Computed properties of Li4CdP2 (R-3m)

The starting structure is that of K4CdAs2 (R-3m), with As replaced by P and K replaced by Li.

PBE: plane-wave DFT (our DFT code), gave the structure
HSE06@PBE: hybrid DFT (GPAW), at the PBE geometry
PET-MAD-S 1.6: machine-learned potential, relaxed for itself
r2SCAN: meta-GGA DFT (GPAW), at the PBE geometry

Computing times, on virtual CPUs of a shared Intel Xeon (Granite Rapids) server
Method | k-points | One run
PBE (our DFT code) | 6×6×6 | not given
r2SCAN (GPAW) | 6×6×6 | 4.6 min on 2 CPUs
HSE06@PBE (GPAW) | 4×4×4 | 2.1 min on 2 CPUs
PET-MAD-S 1.6 | n/a | under 1 s on 1 CPU
One run is the wall time to compute the 7-atom cell from scratch, at fixed geometry with those k-points, plus any analysis of its bands, orbitals and charges, which differs between methods.

The formation energy's elemental references include orthorhombic P. In PBE, the conduction edge lies off the points of symmetry and was only roughly located, which at times puts the electron mass 10% or more off.

data_Li4CdP2
_symmetry_space_group_name_H-M 'R-3m'
_symmetry_Int_Tables_number 166
_cell_length_a 4.37
_cell_length_b 4.37
_cell_length_c 24.366
_cell_angle_alpha 90
_cell_angle_beta 90
_cell_angle_gamma 120
loop_
_atom_site_label
_atom_site_fract_x
_atom_site_fract_y
_atom_site_fract_z
Li1 0 0 0.2046
Li2 0 0 0.4222
P1 0 0 0.0992
Cd1 0 0 0

Property | Method and value
Band gap (eV) | PBE gives 0.71, HSE06@PBE gives 1.25, r2SCAN gives 0.92
Formation energy (eV/atom) | PBE gives −0.558, PET-MAD-S 1.6 gives −0.638
Volume per atom (Å³) | PBE gives 19.19, PET-MAD-S 1.6 gives 19.18
Bulk modulus (GPa) | PBE gives 34, PET-MAD-S 1.6 gives 33
Harmonic-mean electron mass (m_e) | PBE gives 0.487, r2SCAN gives 0.536
Harmonic-mean hole mass (m_e) | PBE gives 0.64, r2SCAN gives 0.65
Shear modulus (GPa) | PBE gives 17, PET-MAD-S 1.6 gives 24
Highest TO phonon at Γ (cm⁻¹) | PBE gives 404, PET-MAD-S 1.6 gives 415

In PBE the gap is indirect; the valence edge is mainly P p. In GPAW, PBE gives a harmonic-mean electron mass of 0.542 m_e.

At 0 K, PBE finds no imaginary vibration at the zone centre.